Relaxed structures: La6Rh4Pd

In La6Rh4Pd, one Pd atom in 4 was replaced by Ni or Zn. All runs used one cell of 44 atoms, in which the atoms and the lattice relaxed.

La6Rh4Pd (I-42m), relaxed in r2SCAN:
{"group": "I-42m", "cell": {"a": 5.808, "c": 16.7}, "sites": [["La", "4c", 0, 0.5, 0], ["La", "8i", 0.2325, 0.2325, 0.3227], ["Pd", "2a", 0, 0, 0], ["Rh", "8i", 0.2229, 0.2229, 0.1402]]}

La6Rh4Pd (I-42m), relaxed in PBEsol:
{"group": "I-42m", "cell": {"a": 5.749, "c": 16.298}, "sites": [["La", "4c", 0, 0.5, 0], ["La", "8i", 0.2264, 0.2264, 0.3223], ["Pd", "2a", 0, 0, 0], ["Rh", "8i", 0.2145, 0.2145, 0.1413]]}

Ni substituting for Pd in La6Rh4Pd (I-42m), 1 in 4, relaxed in r2SCAN:
{"group": "I-4m2", "cell": {"a": 8.189, "c": 33.434}, "sites": [["La", "8g", 0.2438, 0.2438, 0], ["La", "8h", 0.2497, 0.2503, 0.25], ["La", "8i", 0, 0.2291, 0.6616], ["La", "8i", 0, 0.2293, 0.1609], ["La", "8i", 0, 0.2683, 0.4121], ["La", "8i", 0, 0.2743, 0.9108], ["Ni", "2a", 0, 0, 0], ["Pd", "2b", 0, 0, 0.5], ["Pd", "2c", 0, 0.5, 0.25], ["Pd", "2d", 0, 0.5, 0.75], ["Rh", "8i", 0, 0.1956, 0.0672], ["Rh", "8i", 0, 0.2176, 0.5705], ["Rh", "8i", 0, 0.2787, 0.8198], ["Rh", "8i", 0, 0.2829, 0.3211]]}

Ni substituting for Pd in La6Rh4Pd (I-42m), 1 in 4, relaxed in PBEsol:
{"group": "I-4m2", "cell": {"a": 8.112, "c": 32.538}, "sites": [["La", "8g", 0.2447, 0.2447, 0], ["La", "8h", 0.2498, 0.2502, 0.25], ["La", "8i", 0, 0.2227, 0.1606], ["La", "8i", 0, 0.2229, 0.6611], ["La", "8i", 0, 0.2761, 0.4119], ["La", "8i", 0, 0.2798, 0.911], ["Ni", "2a", 0, 0, 0], ["Pd", "2b", 0, 0, 0.5], ["Pd", "2c", 0, 0.5, 0.25], ["Pd", "2d", 0, 0.5, 0.75], ["Rh", "8i", 0, 0.1927, 0.0684], ["Rh", "8i", 0, 0.2092, 0.571], ["Rh", "8i", 0, 0.2886, 0.8207], ["Rh", "8i", 0, 0.2924, 0.3216]]}

Zn substituting for Pd in La6Rh4Pd (I-42m), 1 in 4, relaxed in r2SCAN (doubtful: the cells may differ in a second way, such as a distortion that only some of them made, so their differences needn't come from the stated change):
{"group": "C2", "cell": {"a": 11.498, "b": 34.197, "c": 8.132, "beta": 134.84}, "sites": [["La", "4c", 0.0085, 0.8349, 0.7457], ["La", "4c", 0.0088, 0.3354, 0.2693], ["La", "4c", 0.0136, 0.0873, 0.253], ["La", "4c", 0.0138, 0.5864, 0.7756], ["La", "4c", 0.1871, 0.4974, 0.3834], ["La", "4c", 0.1922, 0.9973, 0.0119], ["La", "4c", 0.2015, 0.2478, 0.903], ["La", "4c", 0.2023, 0.7473, 0.5009], ["La", "4c", 0.2341, 0.4094, 0.2158], ["La", "4c", 0.2374, 0.6598, 0.7472], ["La", "4c", 0.2386, 0.1609, 0.7289], ["La", "4c", 0.2404, 0.9086, 0.2583], ["Pd", "2a", 0, 0.25, 0], ["Pd", "2a", 0, 0.7498, 0], ["Pd", "2b", 0, 0.4982, 0.5], ["Rh", "4c", 0.0087, 0.4279, 0.7278], ["Rh", "4c", 0.0161, 0.6802, 0.7923], ["Rh", "4c", 0.0168, 0.1799, 0.2408], ["Rh", "4c", 0.0222, 0.9467, 0.3395], ["Rh", "4c", 0.2244, 0.5677, 0.7131], ["Rh", "4c", 0.2248, 0.8193, 0.2403], ["Rh", "4c", 0.2315, 0.0678, 0.7444], ["Rh", "4c", 0.235, 0.3187, 0.219], ["Zn", "2b", 0, 0.0118, 0.5]]}

Zn substituting for Pd in La6Rh4Pd (I-42m), 1 in 4, relaxed in PBEsol:
{"group": "C2", "cell": {"a": 11.503, "b": 32.636, "c": 8.134, "beta": 134.99}, "sites": [["La", "4c", 0.0029, 0.8394, 0.7748], ["La", "4c", 0.0035, 0.3394, 0.234], ["La", "4c", 0.0108, 0.0896, 0.7383], ["La", "4c", 0.0122, 0.5907, 0.2855], ["La", "4c", 0.1881, 0.5019, 0.8906], ["La", "4c", 0.2028, 0.0009, 0.5146], ["La", "4c", 0.2239, 0.1622, 0.2266], ["La", "4c", 0.2268, 0.6624, 0.2233], ["La", "4c", 0.231, 0.9116, 0.7428], ["La", "4c", 0.2319, 0.4128, 0.721], ["La", "4c", 0.2434, 0.7507, 0.4871], ["La", "4c", 0.2436, 0.2508, 0], ["Pd", "2a", 0, 0.5005, 0], ["Pd", "2b", 0, 0.2512, 0.5], ["Pd", "2b", 0, 0.7514, 0.5], ["Rh", "4c", 0.0016, 0.18, 0.7205], ["Rh", "4c", 0.0025, 0.6798, 0.294], ["Rh", "4c", 0.01, 0.4304, 0.226], ["Rh", "4c", 0.0145, 0.936, 0.8004], ["Rh", "4c", 0.2018, 0.0646, 0.2154], ["Rh", "4c", 0.2083, 0.5719, 0.1993], ["Rh", "4c", 0.2162, 0.8218, 0.7186], ["Rh", "4c", 0.2241, 0.3217, 0.7224], ["Zn", "2a", 0, 0.9989, 0]]}
